Relaxed structures: In2GeSiO7

In In2GeSiO7, every Si atom was replaced by Sn or Hf. Each began in the structure of In2GeSiO7, and the atoms and the lattice relaxed within its symmetry.

In2GeSnO7 (Cm), relaxed in PBEsol (VASP):
{"group": "Cm", "cell": {"a": 6.647, "b": 8.962, "c": 5.194, "beta": 100.78}, "sites": [["Ge", "2a", 0.2736, 0.5, 0.5899], ["In", "4b", 0.0028, 0.3044, 0.0012], ["O", "2a", 0.0642, 0.5, 0.3138], ["O", "2a", 0.3907, 0, 0.786], ["O", "2a", 0.4705, 0.5, 0.4173], ["O", "4b", 0.2501, 0.1889, 0.2098], ["O", "4b", 0.2657, 0.337, 0.7804], ["Sn", "2a", 0.2637, 0, 0.4101]]}
